Crystal record: MgPtZn (Pm)

This crystal was modelled from MgRhZn (Pm) by replacing Rh by Pt.

Method
We optimised the atoms and lattice with plane-wave PBEsol in our DFT code, keeping the symmetry. For comparison we relaxed it with the hybrid HSE06 (our DFT code).

Computing times, on virtual CPUs of a shared AMD EPYC server
Method | k-points | One run
PBEsol (our DFT code) | 9×13×6 | 89 s on 1 CPU
r2SCAN (our DFT code) | 9×13×6 | 79 s on 1 CPU
HSE06 (our DFT code) | 7×11×5 | 88 s on 4 CPUs
HISS (our DFT code) | 7×11×5 | 98 s on 4 CPUs
One run is the wall time to compute the 6-atom cell from scratch, at fixed geometry with those k-points, plus any analysis of its bands, orbitals and charges, which differs between methods.

The cell's proportions changed by 31% as it relaxed. The relaxed crystal lies within 0.1 Å of the higher symmetry Amm2. In a test of crystals so near a higher symmetry, about one in twenty had stopped over 1 meV per atom short of its minimum. The plasma energy is the unscreened one, from the bands' slopes on the Fermi surface, which was sampled on a fine grid of its own, and not on the k-mesh. It is not the plasmon's energy, which is shifted by transitions between bands. Among metals that have been measured, Drude fits to optical data mostly come within 10% of such values for simple and noble metals. They are up to about 40% lower for transition metals and their compounds, and lower still for strongly correlated ones. The mean over directions is a root mean square. Spin-orbit coupling can matter with Pt: in tests on metals with 5d elements, it lowered the plasma energy by 5% typically and 17% at most. The resistivity is only the part that phonons cause in a perfect, ordered crystal, by the Boltzmann equation with harmonic phonons and no thermal expansion. In tests, half of 74 compounds measured 1.1 to 2 times r2SCAN's value, or 1.2 to 2.1 times PBEsol's, in part from their defects. A quarter measured more, carbides often several times as much, and a few about a third less than was computed. Spin-orbit coupling is left out, and can matter with Pt: in tests with Ta, W, Re, Ir and Pt, leaving it out put the resistivity 4 to 36% low. The mean over directions is the inverse of the mean conductivity, and is near a polycrystal's value. HSE06 tends to make a metal's bands too wide and its moments too large, so a GGA is often nearer to measurement.

Properties
Method | Formation energy (eV/atom) | Volume per atom (Å³) | Resistivity from phonons at 300 K (mean over directions), in μΩ cm | Drude plasma energy (mean over directions), in eV
PBEsol | −0.525 | 15.13 | 10.82 | 6.18
HSE06 | −0.630 | 15.52 | n/a | n/a

It has no band gap in PBEsol. It has none in HSE06 or HISS either. VdW-DF2 in the program VASP disagrees on the volume per atom, giving 17.11 Å³.

Stability
At 0 K, PBEsol finds no imaginary vibration in a supercell of 144 atoms.

Structure
The crystal is monoclinic (Pm). Its primitive cell in POSCAR format:
MgPtZn
1.0
4.062 0 -0.1817
0 3.6336 0
-1.7393 0 6.2275
Mg Zn Pt
2 2 2
Direct
0.9658 0 0.9857
0.7797 0.5 0.6141
0.4579 0.5 0.9703
0.1362 0.5 0.3263
0.6152 0 0.2851
0.3016 0 0.6578